Relaxed structures: SiC

The amount of B in SiC was varied, by putting it in place of one C atom (site 1 of 7) in cells of 42 and 14 atoms. In each cell the atoms and the lattice relaxed.

B substituting for C (site 1 of 7) in SiC (R3m), 4.76% B, spin-polarized, relaxed in PBEsol (VASP):
42
Lattice="4.6313 -2.6739 0.0001 -0.0004 -5.3484 0.0001 1.5433 -0.891 -17.7368" pbc="T T T"
C 3.086 -5.348 -17.111
C 1.543 -2.673 -17.111
C 4.63 -2.674 -17.111
Si 3.086 -5.348 -15.222
Si 1.544 -2.673 -15.222
Si 4.631 -2.674 -15.222
C 3.089 -7.129 -14.598
C 1.541 -4.455 -14.598
C 4.631 -4.459 -14.598
Si 3.091 -7.128 -12.703
Si 1.538 -4.454 -12.703
Si 4.631 -4.462 -12.703
C 3.075 -5.341 -12.073
C 1.555 -2.667 -12.073
C 4.631 -2.687 -12.073
Si 3.059 -5.332 -10.179
Si 1.57 -2.658 -10.178
Si 4.631 -2.705 -10.178
B 4.631 -6.24 -9.474
C 3.087 -3.566 -9.496
C 1.544 -0.891 -9.496
Si 3.087 -3.565 -7.584
Si 1.544 -0.891 -7.584
Si 4.631 -6.239 -7.537
C 1.558 -4.466 -6.929
C 4.631 -4.439 -6.929
C 3.072 -1.791 -6.929
Si 1.551 -4.461 -5.038
Si 4.631 -4.448 -5.038
Si 3.08 -1.787 -5.038
C 4.631 -6.24 -4.415
C 3.088 -3.566 -4.399
C 1.544 -0.891 -4.399
Si 4.631 -6.24 -2.522
Si 3.087 -3.566 -2.514
Si 1.544 -0.891 -2.514
C 4.631 -8.021 -1.89
C 3.088 -5.349 -1.889
C 1.543 -2.675 -1.89
Si -0.001 -5.348 -0.002
Si 3.088 -5.348 -0.001
Si 1.543 -2.674 -0.002

B substituting for C (site 1 of 7) in SiC (R3m), 14.3% B, spin-polarized, relaxed in PBEsol (VASP):
14
Lattice="-1.5443 2.6748 0 1.5443 2.6748 0 -1.5443 -0.8916 -18.0469" pbc="T T T"
C -1.544 2.675 -17.427
Si -1.544 2.675 -15.545
C -1.544 0.892 -14.913
Si -1.544 0.892 -13.025
C -1.544 2.675 -12.389
Si -1.544 2.675 -10.508
B 0 1.783 -9.587
Si 0 1.783 -7.582
C 0 3.566 -6.938
Si 0 3.566 -5.049
C 0 1.783 -4.412
Si 0 1.783 -2.529
C -1.544 2.675 -1.897
Si -1.544 2.675 -0.014
